Crystal record: Hf4SiC2As (P-6m2)

Hf4SiC2As was built from Ti4SiC2As (P-6m2) by replacing Ti by Hf.

The DFT code relaxed the cell in r2SCAN, with the DFT code's soft PAW datasets, plane waves to 500 eV, Gaussian smearing of 0.1 eV. A copy was also relaxed with PBEsol.

Computing times, on virtual CPUs of a shared AMD EPYC server
Method | k-points | One run
r2SCAN | 14×14×3 | 84 s on 1 CPU
PBEsol | 14×14×3 | 43 s on 1 CPU
r2SCAN+SOC | 14×14×3 | 75 s on 2 CPUs
HSE06 | 11×11×3 | 43 s on 8 CPUs
One run is the wall time to compute the 8-atom cell from scratch, at fixed geometry with those k-points, plus any analysis of its bands, orbitals and charges, which differs between methods.

The formation energy's elemental references include diamond-cubic C. The resistivity is only the part that phonons cause in a perfect, ordered crystal, by the Boltzmann equation with harmonic phonons and no thermal expansion. In tests, half of 74 compounds measured 1.1 to 2 times r2SCAN's value, or 1.2 to 2.1 times PBEsol's, in part from their defects. A quarter measured more, carbides often several times as much, and a few about a third less than was computed. Spin-orbit coupling is left out, and can matter with Hf: in tests with Ta, W, Re, Ir and Pt, leaving it out put the resistivity 4 to 36% low. The mean over directions is the inverse of the mean conductivity, and is near a polycrystal's value.

Method | Formation energy (eV/atom) | Volume per atom (Å³) | Resistivity from phonons at 300 K (mean over directions), in μΩ cm | Bulk modulus (GPa)
r2SCAN | −0.993 | 15.65 | 33.2 | n/a
PBEsol | −0.943 | 15.30 | 24.5 | 176

It has no band gap in r2SCAN, and the states at the Fermi level are mainly Hf d. It has none in HSE06 either.

At 0 K, r2SCAN finds no imaginary vibration in a supercell of 400 atoms.

data_Hf4SiC2As
_symmetry_space_group_name_H-M 'P-6m2'
_symmetry_Int_Tables_number 187
_cell_length_a 3.36
_cell_length_b 3.36
_cell_length_c 12.809
_cell_angle_alpha 90
_cell_angle_beta 90
_cell_angle_gamma 120
loop_
_atom_site_label
_atom_site_fract_x
_atom_site_fract_y
_atom_site_fract_z
C1 0.3333 0.6667 0.2561
Si1 0.6667 0.3333 0
Hf1 0.6667 0.3333 0.3529
Hf2 0 0 0.1583
As1 0 0 0.5